Relaxed structures: LaB6

The amount of Al in LaB6 was varied, by putting it in place of one B atom in cells of 56, 28 and 14 atoms. In each cell the atoms and the lattice relaxed.

LaB6 (Pm-3m), relaxed in PBE+D4 (VASP):
{"group": "Pm-3m", "cell": {"a": 4.12}, "sites": [["B", "6f", 0.1993, 0.5, 0.5], ["La", "1a", 0, 0, 0]]}

Al substituting for B in LaB6 (Pm-3m), 4.17% Al, relaxed in PBEsol (GPAW):
{"group": "I4mm", "cell": {"a": 8.329, "c": 8.577}, "sites": [["Al", "2a", 0, 0, 0.6657], ["B", "2a", 0, 0, 0.1581], ["B", "2a", 0, 0, 0.3481], ["B", "2a", 0, 0, 0.884], ["B", "4b", 0, 0.5, 0.1456], ["B", "4b", 0, 0.5, 0.346], ["B", "8d", 0, 0.1515, 0.0146], ["B", "8d", 0, 0.1547, 0.4825], ["B", "8d", 0, 0.3504, 0.9996], ["B", "8d", 0, 0.3517, 0.4921], ["La", "8c", 0.2427, 0.2427, 0.2514]]}

Al substituting for B in LaB6 (Pm-3m), 4.17% Al, relaxed in PBE+D4 (VASP):
{"group": "I4mm", "cell": {"a": 8.311, "c": 8.553}, "sites": [["Al", "2a", 0, 0, 0.6654], ["B", "2a", 0, 0, 0.1581], ["B", "2a", 0, 0, 0.3481], ["B", "2a", 0, 0, 0.8834], ["B", "4b", 0, 0.5, 0.1458], ["B", "4b", 0, 0.5, 0.3458], ["B", "8d", 0, 0.1516, 0.0144], ["B", "8d", 0, 0.1549, 0.4829], ["B", "8d", 0, 0.3503, 0.9997], ["B", "8d", 0, 0.3516, 0.4921], ["La", "8c", 0.2431, 0.2431, 0.2513]]}

Al substituting for B in LaB6 (Pm-3m), 4.17% Al, relaxed in PBE (CP2K):
{"group": "I4mm", "cell": {"a": 8.392, "c": 8.641}, "sites": [["Al", "2a", 0, 0, 0.6656], ["B", "2a", 0, 0, 0.1583], ["B", "2a", 0, 0, 0.3489], ["B", "2a", 0, 0, 0.8837], ["B", "4b", 0, 0.5, 0.1449], ["B", "4b", 0, 0.5, 0.3462], ["B", "8d", 0, 0.151, 0.0144], ["B", "8d", 0, 0.1544, 0.4837], ["B", "8d", 0, 0.3506, 0.9998], ["B", "8d", 0, 0.352, 0.4916], ["La", "8c", 0.2423, 0.2423, 0.2509]]}

Al substituting for B in LaB6 (Pm-3m), 8.33% Al, relaxed in PBEsol (GPAW):
{"group": "I4mm", "cell": {"a": 5.925, "c": 8.885}, "sites": [["Al", "2a", 0, 0, 0.5883], ["B", "2a", 0, 0, 0.0985], ["B", "2a", 0, 0, 0.3727], ["B", "2a", 0, 0, 0.9067], ["B", "8c", 0.1502, 0.1502, 0.2444], ["B", "8c", 0.1534, 0.1534, 0.7686], ["La", "4b", 0, 0.5, 0.4909]]}

Al substituting for B in LaB6 (Pm-3m), 8.33% Al, relaxed in PBE+D4 (VASP):
{"group": "I4mm", "cell": {"a": 5.912, "c": 8.857}, "sites": [["Al", "2a", 0, 0, 0.5884], ["B", "2a", 0, 0, 0.0982], ["B", "2a", 0, 0, 0.373], ["B", "2a", 0, 0, 0.9065], ["B", "8c", 0.1503, 0.1503, 0.2443], ["B", "8c", 0.1536, 0.1536, 0.7681], ["La", "4b", 0, 0.5, 0.4921]]}

Al substituting for B in LaB6 (Pm-3m), 8.33% Al, relaxed in MS2 (GPAW):
{"group": "I4mm", "cell": {"a": 5.934, "c": 8.909}, "sites": [["Al", "2a", 0, 0, 0.5882], ["B", "2a", 0, 0, 0.0983], ["B", "2a", 0, 0, 0.3727], ["B", "2a", 0, 0, 0.9061], ["B", "8c", 0.1497, 0.1497, 0.2449], ["B", "8c", 0.1534, 0.1534, 0.7671], ["La", "4b", 0, 0.5, 0.4933]]}

Al substituting for B in LaB6 (Pm-3m), 8.33% Al, relaxed in PBE (CP2K):
{"group": "I4mm", "cell": {"a": 5.969, "c": 8.946}, "sites": [["Al", "2a", 0, 0, 0.5885], ["B", "2a", 0, 0, 0.0988], ["B", "2a", 0, 0, 0.3731], ["B", "2a", 0, 0, 0.9058], ["B", "8c", 0.1497, 0.1497, 0.245], ["B", "8c", 0.1532, 0.1532, 0.7673], ["La", "4b", 0, 0.5, 0.4923]]}
